Relaxed structures: CdHgS2

Films of CdHgS2 with (100) faces were cut to different thicknesses. Each has the bulk's composition, and bare surfaces. Indices refer to the conventional cell of the ordered crystal (Pmn21). On the hexagonal axes of the simpler crystal in which Cd and Hg aren't told apart, (100) is of the type {11-20}. The in-plane lattice was held at the bulk's, and all atoms relaxed.

CdHgS2 (Pmn21), relaxed in r2SCAN (VASP):
{"group": "Pmn2_1", "cell": {"a": 4.189, "b": 7.23, "c": 6.82}, "sites": [["Cd", "2a", 0, 0.4175, 0.4985], ["Hg", "2a", 0, 0.0848, 0.0006], ["S", "2a", 0, 0.0849, 0.6226], ["S", "2a", 0, 0.4205, 0.1244]]}

The (100) surface of CdHgS2 (Pmn21), 4.2 Å film, relaxed in r2SCAN (VASP):
8
Lattice="7.2299 0 0 0 6.8208 0 0 0 15.1136" pbc="T T F"
S 6.58 0.987 6.313
S 4.239 4.359 6.36
Hg 6.333 3.296 7.242
Cd 4.536 6.678 7.174
Cd 2.694 3.268 7.94
Hg 0.897 6.706 7.872
S 2.99 0.948 8.753
S 0.65 4.397 8.801

The (100) surface of CdHgS2 (Pmn21), 4.2 Å film, relaxed in PBE (Quantum ESPRESSO):
8
Lattice="7.2998 0 0 0 6.8877 0 0 0 15.1136" pbc="T T F"
S 6.62 0.993 6.319
S 4.303 4.407 6.359
Hg 6.409 3.325 7.241
Cd 4.56 6.745 7.183
Cd 2.74 3.301 7.931
Hg 0.891 6.769 7.872
S 2.996 0.963 8.755
S 0.68 4.437 8.795

The (100) surface of CdHgS2 (Pmn21), 6.3 Å film, relaxed in r2SCAN (VASP):
12
Lattice="7.2299 0 0 0 6.8208 0 0 0 17.2271" pbc="T T F"
S 6.879 0.892 6.383
S 4.013 4.364 6.425
Hg 6.08 3.148 6.845
Cd 4.7 6.669 6.916
Hg 0.681 0.097 8.614
S 3.166 0.979 8.614
Cd 2.895 3.593 8.614
S 0.463 4.322 8.614
Cd 4.7 6.669 10.311
Hg 6.08 3.148 10.382
S 6.879 0.892 10.844
S 4.013 4.364 10.802

The (100) surface of CdHgS2 (Pmn21), 6.3 Å film, relaxed in PBE (Quantum ESPRESSO):
12
Lattice="7.2998 0 0 0 6.8877 0 0 0 17.2271" pbc="T T F"
S 6.925 0.902 6.371
S 4.071 4.414 6.41
Hg 6.152 3.184 6.816
Cd 4.728 6.745 6.902
Hg 0.679 0.069 8.614
S 3.177 0.985 8.614
Cd 2.942 3.626 8.614
S 0.489 4.352 8.614
Cd 4.728 6.745 10.325
Hg 6.152 3.184 10.411
S 4.071 4.414 10.817
S 6.925 0.902 10.856

The (100) surface of CdHgS2 (Pmn21), 8.5 Å film, relaxed in r2SCAN (VASP):
16
Lattice="7.2299 0 0 0 6.8208 0 0 0 19.3407" pbc="T T F"
S 6.777 0.87 6.366
S 4.085 4.338 6.387
Hg 6.157 3.165 6.978
Cd 4.651 6.635 7.073
Hg 0.66 0.062 8.487
Cd 2.954 3.513 8.486
S 3.094 0.94 8.694
S 0.536 4.296 8.655
S 4.136 4.35 10.647
S 6.694 0.885 10.686
Cd 4.276 0.102 10.854
Hg 6.57 3.472 10.854
Cd 2.579 3.224 12.268
Hg 1.073 6.575 12.363
S 3.145 0.928 12.953
S 0.452 4.281 12.975

The (100) surface of CdHgS2 (Pmn21), 8.5 Å film, relaxed in PBE (Quantum ESPRESSO):
16
Lattice="7.2998 0 0 0 6.8877 0 0 0 19.3407" pbc="T T F"
S 6.823 0.879 6.348
S 4.134 4.386 6.369
Hg 6.227 3.203 6.936
Cd 4.672 6.711 7.039
Hg 0.654 0.051 8.482
Cd 2.991 3.544 8.482
S 0.551 4.331 8.635
S 3.11 0.946 8.68
S 6.749 0.887 10.705
S 4.19 4.39 10.661
Cd 4.308 0.1 10.859
Hg 6.646 3.494 10.859
Cd 2.628 3.267 12.301
Hg 1.072 6.647 12.404
S 3.165 0.942 12.972
S 0.476 4.323 12.993
